Crystal record: Mg2CdZn2Se5 (R3m)

Mg2CdZn2Se5 was built from Mg2CdZn2O5 (R3m; itself made from ZnO by substitution) by replacing O by Se.

Structure relaxed by PBEsol in the program VASP. Also run on that structure: rSCAN (VASP). Relaxed separately: the machine-learned potential MACE-MPA-0.

Computing times, on virtual CPUs of a shared server
Method | k-points | One run
PBEsol (VASP) | 7×7×7 | 5.4 min on 1 CPU
rSCAN (VASP) | 7×7×7 | 19 min on 2 CPUs
MACE-MPA-0 | n/a | under 1 s on 1 CPU
One run is the wall time to compute the 10-atom cell from scratch, at fixed geometry with those k-points, plus any analysis of its bands, orbitals and charges, which differs between methods.

Trigonal, R3m (No. 160, hexagonal axes), with a = 4.131 Å, c = 50.841 Å
Se 3a (0, 0, 0.6504), 3a (0, 0, 0.2489), 3a (0, 0, 0.8527), 3a (0, 0, 0.4513), 3a (0, 0, 0.0462)
Mg 3a (0, 0, 0.5996), 3a (0, 0, 0.8020)
Zn 3a (0, 0, 0.9983), 3a (0, 0, 0.2008)
Cd 3a (0, 0, 0.3997)

Mg has 4 Se at 2.54 to 2.58 Å; Zn has 4 Se at 2.44 to 2.50 Å; Cd has 4 Se at 2.60 to 2.62 Å.

At 0 K, MACE-MPA-0 finds no imaginary vibration in a supercell of 40 atoms.

Band gap (eV): PBEsol gives 1.02, rSCAN gives 1.64
Formation energy (eV/atom): PBEsol gives −0.843, MACE-MPA-0 gives −0.904
Volume per atom (Å³): PBEsol gives 25.05, MACE-MPA-0 gives 26.38
Bulk modulus (GPa): MACE-MPA-0 gives 48
Harmonic-mean electron mass (m_e): PBEsol gives 0.109
Harmonic-mean hole mass (m_e): PBEsol gives 0.36

In PBEsol the gap is direct; the valence edge is mainly Se p; the conduction edge is mainly Se s and Zn s.